LaNiLi (P-62m)

LaNiLi was derived from LaNiZn (P-62m) by replacing Zn by Li.

The geometry is from PBE (VASP, 520 eV cutoff) under symmetry constraints. Values from the machine-learned potential PET-OMat-S follow a separate relaxation.

Computing times, on virtual CPUs of a shared server
Method | k-points | One run
PBE (VASP) | 5×5×8 | 2.8 min on 2 CPUs
PET-OMat-S | n/a | under 1 s on 1 CPU
One run is the wall time to compute the 9-atom cell from scratch, at fixed geometry with those k-points, plus any analysis of its bands, orbitals and charges, which differs between methods.

The density of states is a broadened average over interpolated bands, and can be 20% or more from the value at the Fermi level itself. The properties listed below are for a state with no moment on Ni.

The crystal is hexagonal (P-62m). Its primitive cell in POSCAR format:
LaNiLi
1.0
7.289 0 0
-3.6445 6.3125 0
0 0 4.0653
Ni Li La
3 3 3
Direct
0 0 0
0.6667 0.3333 0.5
0.3333 0.6667 0.5
0.2266 0 0.5
0.7734 0.7734 0.5
0 0.2266 0.5
0 0.588 0
0.412 0.412 0
0.588 0 0

Method | Formation energy (eV/atom) | Volume per atom (Å³) | Bulk modulus (GPa) | Density of states at E_F (states/eV per atom)
PBE | −0.175 | 20.78 | n/a | 0.63
PET-OMat-S | −0.164 | 20.42 | 45 | n/a

It has no band gap in PBE. r2SCAN in the program GPAW has no result, as it didn't converge within the allowed steps.

At 0 K, PET-OMat-S finds no imaginary vibration in a supercell of 18 atoms.